Relaxed structures: C8H6BrN3O2

Biaxial strain was applied to C8H6BrN3O2 in the (001) plane. Positive strain is tensile. The atoms and the rest of the lattice relaxed, so that the only stress is the imposed one.

C8H6BrN3O2 (P-1), relaxed in rVV10:
{"group": "P-1", "cell": {"a": 4.705, "b": 9.491, "c": 9.631, "alpha": 97.78, "beta": 92.5, "gamma": 91.37}, "sites": [["Br", "2i", 0.3533, 0.8032, 0.4221], ["C", "2i", 0.0171, 0.7525, 0.0111], ["C", "2i", 0.0705, 0.0754, 0.7431], ["C", "2i", 0.1119, 0.5214, 0.6601], ["C", "2i", 0.1342, 0.8206, 0.2525], ["C", "2i", 0.1749, 0.5813, 0.8099], ["C", "2i", 0.1853, 0.7302, 0.1281], ["C", "2i", 0.1891, 0.1414, 0.9753], ["C", "2i", 0.2233, 0.2412, 0.2035], ["H", "2i", 0.1054, 0.0049, 0.6467], ["H", "2i", 0.1124, 0.5127, 0.3583], ["H", "2i", 0.15, 0.6039, 0.5929], ["H", "2i", 0.2513, 0.4321, 0.6331], ["H", "2i", 0.3454, 0.6488, 0.1239], ["H", "2i", 0.4909, 0.0711, 0.1275], ["N", "2i", 0.002, 0.3096, 0.1306], ["N", "2i", 0.2351, 0.0558, 0.8577], ["N", "2i", 0.3303, 0.1404, 0.1038], ["O", "2i", 0.2986, 0.2659, 0.3279], ["O", "2i", 0.3692, 0.5432, 0.8838]]}

C8H6BrN3O2 (P-1), -2.4% biaxial strain in the (001) plane, relaxed in r2SCAN+D3(BJ):
{"group": "P-1", "cell": {"a": 4.582, "b": 9.282, "c": 9.889, "alpha": 99.29, "beta": 94.46, "gamma": 91.19}, "sites": [["Br", "2i", 0.3621, 0.7996, 0.4139], ["C", "2i", 0.0258, 0.7527, 0.0093], ["C", "2i", 0.067, 0.0771, 0.7471], ["C", "2i", 0.1186, 0.5286, 0.6599], ["C", "2i", 0.1422, 0.8173, 0.2475], ["C", "2i", 0.1857, 0.14, 0.9759], ["C", "2i", 0.1861, 0.5853, 0.8082], ["C", "2i", 0.1961, 0.7275, 0.1242], ["C", "2i", 0.2194, 0.2354, 0.2006], ["H", "2i", 0.1029, 0.0068, 0.6518], ["H", "2i", 0.1109, 0.5058, 0.3619], ["H", "2i", 0.1557, 0.6152, 0.6003], ["H", "2i", 0.2603, 0.4385, 0.6307], ["H", "2i", 0.3596, 0.6449, 0.12], ["H", "2i", 0.4951, 0.0654, 0.1246], ["N", "2i", 0.0062, 0.6935, 0.8692], ["N", "2i", 0.2336, 0.0559, 0.8596], ["N", "2i", 0.3292, 0.1359, 0.1016], ["O", "2i", 0.2962, 0.2569, 0.3224], ["O", "2i", 0.3864, 0.5456, 0.8796]]}

C8H6BrN3O2 (P-1), -2.4% biaxial strain in the (001) plane, relaxed in rVV10:
{"group": "P-1", "cell": {"a": 4.592, "b": 9.269, "c": 9.835, "alpha": 99.25, "beta": 94.04, "gamma": 91.33}, "sites": [["Br", "2i", 0.3626, 0.8011, 0.4212], ["C", "2i", 0.0257, 0.7508, 0.011], ["C", "2i", 0.0692, 0.0763, 0.7431], ["C", "2i", 0.1253, 0.5233, 0.6581], ["C", "2i", 0.1408, 0.8175, 0.2517], ["C", "2i", 0.1862, 0.1412, 0.9747], ["C", "2i", 0.1905, 0.5814, 0.8078], ["C", "2i", 0.1955, 0.7265, 0.1275], ["C", "2i", 0.2163, 0.2379, 0.202], ["H", "2i", 0.1051, 0.5116, 0.3643], ["H", "2i", 0.1063, 0.0048, 0.6471], ["H", "2i", 0.1651, 0.61, 0.5969], ["H", "2i", 0.2675, 0.4322, 0.6291], ["H", "2i", 0.3594, 0.6431, 0.1235], ["H", "2i", 0.4945, 0.0664, 0.126], ["N", "2i", 0.0087, 0.6904, 0.8694], ["N", "2i", 0.2356, 0.0556, 0.8571], ["N", "2i", 0.3284, 0.1375, 0.1021], ["O", "2i", 0.2905, 0.2598, 0.326], ["O", "2i", 0.3924, 0.5422, 0.8802]]}

C8H6BrN3O2 (P-1), -2.4% biaxial strain in the (001) plane, relaxed in r2SCAN+rVV10:
{"group": "P-1", "cell": {"a": 4.546, "b": 9.236, "c": 9.854, "alpha": 99.16, "beta": 94.17, "gamma": 91.78}, "sites": [["Br", "2i", 0.3629, 0.8003, 0.4154], ["C", "2i", 0.0257, 0.7524, 0.0099], ["C", "2i", 0.0664, 0.0765, 0.746], ["C", "2i", 0.1183, 0.5282, 0.6593], ["C", "2i", 0.1426, 0.8174, 0.2485], ["C", "2i", 0.1859, 0.1401, 0.9752], ["C", "2i", 0.186, 0.5847, 0.8081], ["C", "2i", 0.1964, 0.7273, 0.125], ["C", "2i", 0.2192, 0.2354, 0.2004], ["H", "2i", 0.1014, 0.0056, 0.6504], ["H", "2i", 0.1135, 0.5069, 0.3624], ["H", "2i", 0.1564, 0.6159, 0.5997], ["H", "2i", 0.2606, 0.4381, 0.6295], ["H", "2i", 0.3604, 0.6444, 0.1208], ["H", "2i", 0.496, 0.0652, 0.1245], ["N", "2i", 0.0063, 0.6933, 0.8694], ["N", "2i", 0.2336, 0.0555, 0.8586], ["N", "2i", 0.3298, 0.136, 0.1011], ["O", "2i", 0.2959, 0.2567, 0.3226], ["O", "2i", 0.3864, 0.5446, 0.8797]]}

C8H6BrN3O2 (P-1), -1.2% biaxial strain in the (001) plane, relaxed in r2SCAN+D3(BJ):
{"group": "P-1", "cell": {"a": 4.637, "b": 9.395, "c": 9.8, "alpha": 98.6, "beta": 93.82, "gamma": 91.21}, "sites": [["Br", "2i", 0.3578, 0.8007, 0.4143], ["C", "2i", 0.0211, 0.7533, 0.0094], ["C", "2i", 0.0672, 0.0766, 0.7472], ["C", "2i", 0.111, 0.5276, 0.6609], ["C", "2i", 0.1391, 0.8187, 0.2478], ["C", "2i", 0.1776, 0.5852, 0.8093], ["C", "2i", 0.1872, 0.1402, 0.9761], ["C", "2i", 0.1908, 0.7292, 0.1245], ["C", "2i", 0.2235, 0.2372, 0.2011], ["H", "2i", 0.1016, 0.0068, 0.6518], ["H", "2i", 0.1155, 0.5064, 0.3591], ["H", "2i", 0.1471, 0.6121, 0.5985], ["H", "2i", 0.2514, 0.4384, 0.6327], ["H", "2i", 0.3523, 0.6475, 0.1202], ["H", "2i", 0.4936, 0.068, 0.1252], ["N", "2i", 0.0002, 0.6933, 0.8693], ["N", "2i", 0.2332, 0.056, 0.8599], ["N", "2i", 0.3305, 0.1376, 0.1023], ["O", "2i", 0.3011, 0.2601, 0.3231], ["O", "2i", 0.3746, 0.546, 0.8812]]}

C8H6BrN3O2 (P-1), -1.2% biaxial strain in the (001) plane, relaxed in rVV10:
{"group": "P-1", "cell": {"a": 4.648, "b": 9.382, "c": 9.748, "alpha": 98.71, "beta": 93.46, "gamma": 91.35}, "sites": [["Br", "2i", 0.358, 0.8019, 0.4218], ["C", "2i", 0.0222, 0.7518, 0.0111], ["C", "2i", 0.0698, 0.0758, 0.7428], ["C", "2i", 0.1208, 0.5226, 0.6589], ["C", "2i", 0.1376, 0.819, 0.2523], ["C", "2i", 0.1846, 0.5818, 0.8087], ["C", "2i", 0.1869, 0.1411, 0.9749], ["C", "2i", 0.1908, 0.7283, 0.128], ["C", "2i", 0.2186, 0.2394, 0.2029], ["H", "2i", 0.1059, 0.0049, 0.6465], ["H", "2i", 0.1062, 0.5127, 0.3619], ["H", "2i", 0.1582, 0.6075, 0.5952], ["H", "2i", 0.2628, 0.433, 0.6306], ["H", "2i", 0.3526, 0.6459, 0.1239], ["H", "2i", 0.4917, 0.0687, 0.1268], ["N", "2i", 0.0045, 0.6905, 0.8694], ["N", "2i", 0.2351, 0.0556, 0.8572], ["N", "2i", 0.3282, 0.1388, 0.103], ["O", "2i", 0.2932, 0.2628, 0.3271], ["O", "2i", 0.3832, 0.5434, 0.8819]]}

C8H6BrN3O2 (P-1), -1.2% biaxial strain in the (001) plane, relaxed in r2SCAN+rVV10:
{"group": "P-1", "cell": {"a": 4.601, "b": 9.348, "c": 9.764, "alpha": 98.47, "beta": 93.54, "gamma": 91.8}, "sites": [["Br", "2i", 0.3591, 0.8016, 0.416], ["C", "2i", 0.0212, 0.7532, 0.0101], ["C", "2i", 0.0662, 0.0758, 0.7459], ["C", "2i", 0.1105, 0.527, 0.6605], ["C", "2i", 0.1399, 0.8191, 0.249], ["C", "2i", 0.1775, 0.5846, 0.8093], ["C", "2i", 0.1873, 0.1402, 0.9753], ["C", "2i", 0.1914, 0.729, 0.1255], ["C", "2i", 0.2235, 0.2373, 0.2008], ["H", "2i", 0.0998, 0.0054, 0.6502], ["H", "2i", 0.1185, 0.5076, 0.3593], ["H", "2i", 0.1477, 0.6126, 0.5979], ["H", "2i", 0.2512, 0.4377, 0.6317], ["H", "2i", 0.3532, 0.6471, 0.1213], ["H", "2i", 0.4945, 0.0679, 0.125], ["N", "2i", 0.0003, 0.6931, 0.8696], ["N", "2i", 0.2328, 0.0555, 0.8588], ["N", "2i", 0.3312, 0.1377, 0.1017], ["O", "2i", 0.301, 0.26, 0.3233], ["O", "2i", 0.3748, 0.5452, 0.8815]]}

C8H6BrN3O2 (P-1), +1.2% biaxial strain in the (001) plane, relaxed in r2SCAN+D3(BJ):
{"group": "P-1", "cell": {"a": 4.749, "b": 9.582, "c": 9.623, "alpha": 96.84, "beta": 91.22, "gamma": 92.24}, "sites": [["Br", "2i", 0.3471, 0.4165, 0.8038], ["C", "2i", 0.0104, 0.0107, 0.7553], ["C", "2i", 0.0694, 0.7465, 0.0749], ["C", "2i", 0.092, 0.6649, 0.5257], ["C", "2i", 0.1315, 0.2495, 0.8226], ["C", "2i", 0.1575, 0.813, 0.5851], ["C", "2i", 0.1793, 0.1264, 0.7337], ["C", "2i", 0.192, 0.9757, 0.1401], ["C", "2i", 0.2333, 0.201, 0.24], ["H", "2i", 0.1016, 0.651, 0.0058], ["H", "2i", 0.1281, 0.5956, 0.6057], ["H", "2i", 0.1293, 0.3509, 0.5065], ["H", "2i", 0.2281, 0.6391, 0.4378], ["H", "2i", 0.3371, 0.1222, 0.654], ["H", "2i", 0.4927, 0.1261, 0.0723], ["N", "2i", 0.0134, 0.1292, 0.3065], ["N", "2i", 0.2338, 0.8599, 0.0557], ["N", "2i", 0.3348, 0.1027, 0.1401], ["O", "2i", 0.3123, 0.3232, 0.2654], ["O", "2i", 0.3476, 0.8864, 0.547]]}

C8H6BrN3O2 (P-1), +1.2% biaxial strain in the (001) plane, relaxed in rVV10:
{"group": "P-1", "cell": {"a": 4.761, "b": 9.525, "c": 9.609, "alpha": 96.71, "beta": 91.35, "gamma": 91.91}, "sites": [["Br", "2i", 0.3505, 0.4234, 0.8038], ["C", "2i", 0.0112, 0.0122, 0.7537], ["C", "2i", 0.0697, 0.7425, 0.0745], ["C", "2i", 0.0985, 0.6626, 0.5221], ["C", "2i", 0.1322, 0.2535, 0.8224], ["C", "2i", 0.1616, 0.8125, 0.5818], ["C", "2i", 0.1804, 0.1293, 0.7326], ["C", "2i", 0.1918, 0.9745, 0.141], ["C", "2i", 0.231, 0.2025, 0.2418], ["H", "2i", 0.1025, 0.6462, 0.0047], ["H", "2i", 0.1231, 0.3537, 0.5114], ["H", "2i", 0.1354, 0.5925, 0.603], ["H", "2i", 0.2365, 0.6365, 0.434], ["H", "2i", 0.3388, 0.1251, 0.6524], ["H", "2i", 0.4927, 0.1274, 0.0727], ["N", "2i", 0.0109, 0.1291, 0.3089], ["N", "2i", 0.2344, 0.8574, 0.0555], ["N", "2i", 0.3341, 0.1033, 0.1411], ["O", "2i", 0.3085, 0.3269, 0.2676], ["O", "2i", 0.3524, 0.8871, 0.5433]]}

C8H6BrN3O2 (P-1), +1.2% biaxial strain in the (001) plane, relaxed in r2SCAN+rVV10:
{"group": "P-1", "cell": {"a": 4.713, "b": 9.553, "c": 9.576, "alpha": 96.73, "beta": 91.81, "gamma": 92.03}, "sites": [["Br", "2i", 0.3492, 0.4178, 0.8043], ["C", "2i", 0.0102, 0.0112, 0.7549], ["C", "2i", 0.0679, 0.7455, 0.0744], ["C", "2i", 0.0914, 0.6642, 0.5255], ["C", "2i", 0.1328, 0.2504, 0.8226], ["C", "2i", 0.1567, 0.8129, 0.5844], ["C", "2i", 0.1798, 0.1271, 0.7331], ["C", "2i", 0.192, 0.975, 0.1402], ["C", "2i", 0.2339, 0.2008, 0.2402], ["H", "2i", 0.0989, 0.6497, 0.005], ["H", "2i", 0.1282, 0.5952, 0.6068], ["H", "2i", 0.1319, 0.3518, 0.5077], ["H", "2i", 0.2288, 0.6377, 0.4378], ["H", "2i", 0.3377, 0.1229, 0.6531], ["H", "2i", 0.4936, 0.126, 0.0722], ["N", "2i", 0.014, 0.129, 0.3069], ["N", "2i", 0.233, 0.859, 0.0553], ["N", "2i", 0.3356, 0.1022, 0.1403], ["O", "2i", 0.3132, 0.3235, 0.2654], ["O", "2i", 0.3467, 0.8867, 0.5458]]}

C8H6BrN3O2 (P-1), +2.4% biaxial strain in the (001) plane, relaxed in r2SCAN+D3(BJ):
{"group": "P-1", "cell": {"a": 4.806, "b": 9.46, "c": 9.739, "alpha": 95.66, "beta": 91.21, "gamma": 91.36}, "sites": [["Br", "2i", 0.3424, 0.4171, 0.8053], ["C", "2i", 0.002, 0.0117, 0.7558], ["C", "2i", 0.0701, 0.7467, 0.0738], ["C", "2i", 0.0788, 0.6672, 0.5261], ["C", "2i", 0.1276, 0.25, 0.8244], ["C", "2i", 0.141, 0.816, 0.5841], ["C", "2i", 0.1716, 0.1273, 0.7355], ["C", "2i", 0.1964, 0.9754, 0.1401], ["C", "2i", 0.2427, 0.2, 0.2415], ["H", "2i", 0.1, 0.6516, 0.005], ["H", "2i", 0.1154, 0.5955, 0.6052], ["H", "2i", 0.1395, 0.3474, 0.5055], ["H", "2i", 0.2138, 0.6424, 0.4394], ["H", "2i", 0.3271, 0.1233, 0.6566], ["H", "2i", 0.4953, 0.1262, 0.0741], ["N", "2i", 0.0247, 0.1277, 0.3068], ["N", "2i", 0.2343, 0.8603, 0.0553], ["N", "2i", 0.34, 0.1024, 0.1413], ["O", "2i", 0.3235, 0.3221, 0.2679], ["O", "2i", 0.3248, 0.8909, 0.5445]]}

C8H6BrN3O2 (P-1), +2.4% biaxial strain in the (001) plane, relaxed in rVV10:
{"group": "P-1", "cell": {"a": 4.818, "b": 9.377, "c": 9.726, "alpha": 95.51, "beta": 91.32, "gamma": 90.65}, "sites": [["Br", "2i", 0.3435, 0.4237, 0.8058], ["C", "2i", 0.0035, 0.0126, 0.7542], ["C", "2i", 0.072, 0.7429, 0.0734], ["C", "2i", 0.0898, 0.6643, 0.5214], ["C", "2i", 0.1269, 0.2537, 0.8245], ["C", "2i", 0.1474, 0.8151, 0.58], ["C", "2i", 0.1725, 0.1298, 0.7346], ["C", "2i", 0.196, 0.9747, 0.1412], ["C", "2i", 0.238, 0.2025, 0.244], ["H", "2i", 0.1038, 0.6467, 0.0037], ["H", "2i", 0.128, 0.5912, 0.6012], ["H", "2i", 0.1287, 0.3508, 0.5116], ["H", "2i", 0.227, 0.6391, 0.4345], ["H", "2i", 0.3289, 0.1256, 0.6553], ["H", "2i", 0.4938, 0.1281, 0.075], ["N", "2i", 0.0201, 0.1284, 0.3096], ["N", "2i", 0.2358, 0.858, 0.0551], ["N", "2i", 0.3381, 0.1037, 0.1428], ["O", "2i", 0.3165, 0.3268, 0.2713], ["O", "2i", 0.3299, 0.8919, 0.5397]]}

C8H6BrN3O2 (P-1), +2.4% biaxial strain in the (001) plane, relaxed in r2SCAN+rVV10:
{"group": "P-1", "cell": {"a": 4.769, "b": 9.425, "c": 9.692, "alpha": 95.57, "beta": 91.79, "gamma": 91.11}, "sites": [["Br", "2i", 0.3438, 0.4188, 0.806], ["C", "2i", 0.0021, 0.0123, 0.7554], ["C", "2i", 0.0689, 0.7456, 0.0732], ["C", "2i", 0.0785, 0.6668, 0.5253], ["C", "2i", 0.1286, 0.2511, 0.8247], ["C", "2i", 0.1408, 0.8161, 0.5833], ["C", "2i", 0.1723, 0.1282, 0.7352], ["C", "2i", 0.1963, 0.9747, 0.1402], ["C", "2i", 0.2428, 0.1999, 0.2419], ["H", "2i", 0.098, 0.6501, 0.0039], ["H", "2i", 0.1163, 0.5949, 0.6053], ["H", "2i", 0.142, 0.3479, 0.5071], ["H", "2i", 0.2143, 0.6414, 0.4385], ["H", "2i", 0.3281, 0.1242, 0.6561], ["H", "2i", 0.4959, 0.1261, 0.0741], ["N", "2i", 0.0247, 0.1274, 0.3073], ["N", "2i", 0.2338, 0.8593, 0.0549], ["N", "2i", 0.3405, 0.102, 0.1416], ["O", "2i", 0.3238, 0.3224, 0.2684], ["O", "2i", 0.3246, 0.8914, 0.5434]]}

C8H6BrN3O2 (P-1), +2.4% biaxial strain in the (001) plane, other dimensions held, relaxed in r2SCAN+D3(BJ):
{"group": "P-1", "cell": {"a": 4.806, "b": 9.689, "c": 9.737, "alpha": 98.0, "beta": 91.22, "gamma": 92.81}, "sites": [["Br", "2i", 0.34, 0.4135, 0.8065], ["C", "2i", 0.0066, 0.0096, 0.7573], ["C", "2i", 0.0728, 0.7479, 0.0737], ["C", "2i", 0.0919, 0.6646, 0.5284], ["C", "2i", 0.1258, 0.2477, 0.8249], ["C", "2i", 0.1541, 0.8128, 0.5878], ["C", "2i", 0.1731, 0.1247, 0.7364], ["C", "2i", 0.1932, 0.9765, 0.1391], ["C", "2i", 0.2339, 0.2013, 0.2398], ["H", "2i", 0.105, 0.6524, 0.0051], ["H", "2i", 0.1261, 0.3532, 0.5052], ["H", "2i", 0.1261, 0.5977, 0.6077], ["H", "2i", 0.2287, 0.6387, 0.4422], ["H", "2i", 0.3288, 0.1201, 0.6575], ["H", "2i", 0.4899, 0.1262, 0.0734], ["N", "2i", 0.0165, 0.1298, 0.3049], ["N", "2i", 0.2349, 0.8608, 0.0551], ["N", "2i", 0.3338, 0.1032, 0.14], ["O", "2i", 0.3125, 0.3229, 0.2661], ["O", "2i", 0.341, 0.8865, 0.5507]]}

C8H6BrN3O2 (P-1), +2.4% biaxial strain in the (001) plane, other dimensions held, relaxed in rVV10:
{"group": "P-1", "cell": {"a": 4.817, "b": 9.635, "c": 9.723, "alpha": 97.92, "beta": 91.36, "gamma": 92.55}, "sites": [["Br", "2i", 0.3423, 0.4206, 0.8057], ["C", "2i", 0.0083, 0.0111, 0.7557], ["C", "2i", 0.0741, 0.7437, 0.0741], ["C", "2i", 0.1024, 0.6625, 0.5249], ["C", "2i", 0.1257, 0.252, 0.8241], ["C", "2i", 0.1612, 0.8124, 0.5849], ["C", "2i", 0.1742, 0.1278, 0.735], ["C", "2i", 0.1924, 0.9755, 0.1401], ["C", "2i", 0.2296, 0.2032, 0.2416], ["H", "2i", 0.1078, 0.6473, 0.0049], ["H", "2i", 0.1155, 0.3562, 0.5107], ["H", "2i", 0.1365, 0.5946, 0.6051], ["H", "2i", 0.2421, 0.6364, 0.4389], ["H", "2i", 0.3305, 0.1232, 0.6556], ["H", "2i", 0.4885, 0.1279, 0.0739], ["N", "2i", 0.0121, 0.1299, 0.3072], ["N", "2i", 0.236, 0.8583, 0.0553], ["N", "2i", 0.3318, 0.1041, 0.141], ["O", "2i", 0.3062, 0.327, 0.2683], ["O", "2i", 0.3488, 0.8877, 0.5478]]}

C8H6BrN3O2 (P-1), +2.4% biaxial strain in the (001) plane, other dimensions held, relaxed in r2SCAN+rVV10:
{"group": "P-1", "cell": {"a": 4.769, "b": 9.655, "c": 9.689, "alpha": 97.79, "beta": 91.81, "gamma": 92.66}, "sites": [["Br", "2i", 0.3427, 0.4155, 0.8065], ["C", "2i", 0.0074, 0.0105, 0.7573], ["C", "2i", 0.0706, 0.7464, 0.0733], ["C", "2i", 0.0909, 0.6645, 0.5286], ["C", "2i", 0.1279, 0.2492, 0.8249], ["C", "2i", 0.1542, 0.8131, 0.5879], ["C", "2i", 0.1747, 0.1259, 0.7361], ["C", "2i", 0.1925, 0.9755, 0.1389], ["C", "2i", 0.2343, 0.2007, 0.2395], ["H", "2i", 0.1018, 0.6506, 0.0045], ["H", "2i", 0.125, 0.5974, 0.6089], ["H", "2i", 0.1292, 0.353, 0.506], ["H", "2i", 0.2287, 0.638, 0.4426], ["H", "2i", 0.3306, 0.1214, 0.657], ["H", "2i", 0.4908, 0.1258, 0.073], ["N", "2i", 0.0163, 0.1292, 0.3047], ["N", "2i", 0.2336, 0.8595, 0.0546], ["N", "2i", 0.3342, 0.1024, 0.1397], ["O", "2i", 0.3135, 0.3228, 0.2656], ["O", "2i", 0.342, 0.887, 0.5506]]}
